Relaxed structures: ZnSiN2

In ZnSiN2, every Si atom was replaced by Ge or Sn. Each began in the structure of ZnSiN2, and the atoms and the lattice relaxed within its symmetry.

ZnGeN2 (R3m), relaxed in PBE+D3(BJ) (VASP):
{"group": "R3m", "cell": {"a": 3.197, "c": 15.843}, "sites": [["Ge", "3a", 0, 0, 0.1097], ["N", "3a", 0, 0, 0.2224], ["N", "3a", 0, 0, 0.731], ["Zn", "3a", 0, 0, 0.599]]}

ZnSnN2 (R3m), relaxed in PBE+D3(BJ) (VASP):
{"group": "R3m", "cell": {"a": 3.399, "c": 16.465}, "sites": [["N", "3a", 0, 0, 0.4396], ["N", "3a", 0, 0, 0.9336], ["Sn", "3a", 0, 0, 0.0567], ["Zn", "3a", 0, 0, 0.5674]]}

ZnGeN2 (R3m), held on the lattice of ZnSiN2, relaxed in PBE+D3(BJ) (VASP):
{"group": "R3m", "cell": {"a": 3.06, "c": 15.562}, "sites": [["Ge", "3a", 0, 0, 0.1094], ["N", "3a", 0, 0, 0.2215], ["N", "3a", 0, 0, 0.7297], ["Zn", "3a", 0, 0, 0.6015]]}
